Computed properties of Ca6MgCd3Ga2 (I4mm)

This crystal was derived from Ca3Mg2Al (P4/mmm) by replacing 75% of the Mg by Cd in an ordered pattern, then replacing Al by Ga.

We optimised the atoms and lattice with plane-wave r2SCAN in our DFT code, keeping the symmetry. For comparison we relaxed it with the hybrid HSE06 (our DFT code) and PBEsol (our DFT code).

Computing times, on virtual CPUs of a shared AMD EPYC server
Method | k-points | One run
r2SCAN (our DFT code) | 6×6×6 | 2.1 min on 1 CPU
PBEsol (our DFT code) | 6×6×6 | 79 s on 1 CPU
LAK (VASP) | 6×6×6 | not given
HSE06 (our DFT code) | 6×6×6 | 1.8 min on 16 CPUs
HSE03 (our DFT code) | 6×6×6 | 56 s on 16 CPUs
One run is the wall time to compute the 12-atom cell from scratch, at fixed geometry with those k-points, plus any analysis of its bands, orbitals and charges, which differs between methods.

HSE06 tends to make a metal's bands too wide and its moments too large, so a GGA is often nearer to measurement. The density of states is a broadened average over interpolated bands, and can be 20% or more from the value at the Fermi level itself.

The crystal is tetragonal (I4mm). Its primitive cell in POSCAR format:
Ca6MgCd3Ga2
1.0
-3.7581 3.7581 0
-3.7581 -3.7581 0
3.7581 0 11.4804
Cd Mg Ga Ca
3 1 2 6
Direct
0.0858 0.5858 0.1717
0.5875 0.0875 0.1749
0.4142 0.9142 0.8284
0.9136 0.4136 0.8272
0.2484 0.7484 0.4969
0.7506 0.2506 0.5011
0.003 0.003 0.0059
0.503 0.503 0.0059
0.1717 0.1717 0.3434
0.6717 0.6717 0.3434
0.3253 0.3253 0.6506
0.8253 0.8253 0.6506

Formation energy (eV/atom): r2SCAN gives −0.363, HSE06 gives −0.318, PBEsol gives −0.348
Volume per atom (Å³): r2SCAN gives 27.02, HSE06 gives 27.79, PBEsol gives 26.10
Bulk modulus (GPa): PBEsol gives 36
Density of states within 0.4 eV of E_F (states/eV per atom): r2SCAN gives 0.55, HSE06 gives 0.49, PBEsol gives 0.59
Shear modulus (GPa): PBEsol gives 24

It has no band gap in r2SCAN. It has none in HSE06 or HSE03 either.

At 0 K, r2SCAN finds no imaginary vibration at the zone centre.